Relaxed structures: In3AlO6

The Al and In atoms of In3AlO6 were arranged in different patterns on the sites that they share. All patterns used one cell of 20 atoms with 8 of these sites, and the atoms and the lattice relaxed.

In3AlO6 (R3), R3 order with 50% unlike pairs, relaxed in PBE (VASP):
{"group": "R3", "cell": {"a": 5.392, "c": 14.261}, "sites": [["Al", "3a", 0, 0, 0.151], ["In", "3a", 0, 0, 0.3645], ["In", "3a", 0, 0, 0.6426], ["In", "3a", 0, 0, 0.8582], ["O", "9b", 0.0122, 0.7256, 0.2431], ["O", "9b", 0.0416, 0.3357, 0.7515]]}

In3AlO6 (R32), R3 order with 38% unlike pairs, relaxed in PBE (VASP):
{"group": "R32", "cell": {"a": 5.393, "c": 28.689}, "sites": [["Al", "6c", 0, 0, 0.0489], ["In", "6c", 0, 0, 0.1977], ["In", "6c", 0, 0, 0.3049], ["In", "6c", 0, 0, 0.4433], ["O", "9d", 0, 0.2709, 0], ["O", "9e", 0, 0.2929, 0.5], ["O", "18f", 0.0012, 0.6318, 0.5868]]}

In3AlO6 (R-3), R3 order with 12% unlike pairs, relaxed in PBE (VASP):
{"group": "R-3", "cell": {"a": 5.364, "c": 29.165}, "sites": [["Al", "6c", 0, 0, 0.174], ["In", "6c", 0, 0, 0.0743], ["In", "6c", 0, 0, 0.3225], ["In", "6c", 0, 0, 0.4341], ["O", "18f", 0.0018, 0.7063, 0.3772], ["O", "18f", 0.0173, 0.6365, 0.5359]]}
